Crystal record: Sr2MgReS6 (I4/m)

Sr2MgReS6 was built from Sr2MgReO6 (I4/mmm) by replacing O by S, then relaxing it anew from a structure of space group I4/m.

PBE: plane-wave DFT (VASP), gave the structure
MACE-MPA-0: machine-learned potential, relaxed for itself
r2SCAN: meta-GGA DFT (our DFT code), relaxed for itself

Computing times, on virtual CPUs of a shared Intel Xeon (Granite Rapids) server
Method | k-points | One run
PBE (VASP) | 6×6×6 | not given
r2SCAN (our DFT code) | 6×6×6 | 2.8 min on 2 CPUs
MACE-MPA-0 | n/a | under 1 s on 1 CPU
One run is the wall time to compute the 10-atom cell from scratch, at fixed geometry with those k-points, plus any analysis of its bands, orbitals and charges, which differs between methods.

A machine-learned potential finds that this structure, once disturbed, distorts and gains at least 15 meV per atom. The formation energy's elemental references include the S8 molecule. The spins were started parallel, and another order may lie lower.

The crystal is tetragonal (I4/m). Its primitive cell in JSON:
{"lattice_angstrom": [[-3.2698, 3.2698, 5.1229], [3.2698, -3.2698, 5.1229], [3.2698, 3.2698, -5.1229]], "species": ["S", "S", "S", "S", "S", "S", "Mg", "Sr", "Sr", "Re"], "fractional": [[0.2369, 0.2369, 0.0], [0.7631, 0.7631, 0.0], [0.6806, 0.8323, 0.5129], [0.3194, 0.1677, 0.4871], [0.8323, 0.3194, 0.1517], [0.1677, 0.6806, 0.8483], [0.5, 0.5, 0.0], [0.25, 0.75, 0.5], [0.75, 0.25, 0.5], [0.0, 0.0, 0.0]]}

At 0 K, MACE-MPA-0 finds it unstable, with imaginary vibration at the zone centre (down to 164i cm⁻¹).

Formation energy (eV/atom): PBE gives −1.040, MACE-MPA-0 gives −1.055, r2SCAN gives −1.280
Spin moment per atom (μB): PBE gives 0.08, r2SCAN gives 0.10
Volume per atom (Å³): PBE gives 21.91, MACE-MPA-0 gives 21.70, r2SCAN gives 21.68
Bulk modulus (GPa): MACE-MPA-0 gives 66

It has no band gap in PBE, and the states at the Fermi level are mainly Re d and S p.